Relaxed structures: Co2AgSn4

In Co2AgSn4, every Sn atom was replaced by Si, Ge or Sb. Each began in the structure of Co2AgSn4, and the atoms and the lattice relaxed within its symmetry.

Co2AgSn4 (R-3m), relaxed in PBEsol (our DFT code):
{"group": "R-3m", "cell": {"a": 4.143, "c": 27.021}, "sites": [["Ag", "3a", 0, 0, 0], ["Co", "6c", 0, 0, 0.0991], ["Sn", "6c", 0, 0, 0.1992], ["Sn", "6c", 0, 0, 0.3922]]}

Co2AgSn4 (R-3m), relaxed in LDA (VASP):
{"group": "R-3m", "cell": {"a": 4.106, "c": 26.812}, "sites": [["Ag", "3a", 0, 0, 0], ["Co", "6c", 0, 0, 0.099], ["Sn", "6c", 0, 0, 0.1994], ["Sn", "6c", 0, 0, 0.3916]]}

Co2AgSn4 (R-3m), relaxed in HSE06 (our DFT code):
{"group": "R-3m", "cell": {"a": 4.147, "c": 27.318}, "sites": [["Ag", "3a", 0, 0, 0], ["Co", "6c", 0, 0, 0.0999], ["Sn", "6c", 0, 0, 0.1988], ["Sn", "6c", 0, 0, 0.3946]]}

Co2AgSi4 (R-3m), relaxed in PBEsol (our DFT code):
{"group": "R-3m", "cell": {"a": 3.686, "c": 24.764}, "sites": [["Ag", "3a", 0, 0, 0], ["Co", "6c", 0, 0, 0.1034], ["Si", "6c", 0, 0, 0.1962], ["Si", "6c", 0, 0, 0.4051]]}

Co2AgSi4 (R-3m), relaxed in LDA (VASP):
{"group": "R-3m", "cell": {"a": 3.662, "c": 24.579}, "sites": [["Ag", "3a", 0, 0, 0], ["Co", "6c", 0, 0, 0.1032], ["Si", "6c", 0, 0, 0.1963], ["Si", "6c", 0, 0, 0.4042]]}

Co2AgGe4 (R-3m), relaxed in PBEsol (our DFT code):
{"group": "R-3m", "cell": {"a": 3.809, "c": 25.626}, "sites": [["Ag", "3a", 0, 0, 0], ["Co", "6c", 0, 0, 0.1016], ["Ge", "6c", 0, 0, 0.1968], ["Ge", "6c", 0, 0, 0.3986]]}

Co2AgGe4 (R-3m), relaxed in LDA (VASP):
{"group": "R-3m", "cell": {"a": 3.782, "c": 25.443}, "sites": [["Ag", "3a", 0, 0, 0], ["Co", "6c", 0, 0, 0.1014], ["Ge", "6c", 0, 0, 0.197], ["Ge", "6c", 0, 0, 0.3975]]}

Co2AgSb4 (R-3m), relaxed in PBEsol (our DFT code):
{"group": "R-3m", "cell": {"a": 4.214, "c": 26.778}, "sites": [["Ag", "3a", 0, 0, 0], ["Co", "6c", 0, 0, 0.103], ["Sb", "6c", 0, 0, 0.2015], ["Sb", "6c", 0, 0, 0.3908]]}

Co2AgSb4 (R-3m), relaxed in LDA (VASP):
{"group": "R-3m", "cell": {"a": 4.186, "c": 26.558}, "sites": [["Ag", "3a", 0, 0, 0], ["Co", "6c", 0, 0, 0.1027], ["Sb", "6c", 0, 0, 0.2017], ["Sb", "6c", 0, 0, 0.3901]]}

Co2AgSb4 (R-3m), relaxed in HSE06 (our DFT code):
{"group": "R-3m", "cell": {"a": 4.187, "c": 27.457}, "sites": [["Ag", "3a", 0, 0, 0], ["Co", "6c", 0, 0, 0.1041], ["Sb", "6c", 0, 0, 0.201], ["Sb", "6c", 0, 0, 0.3927]]}
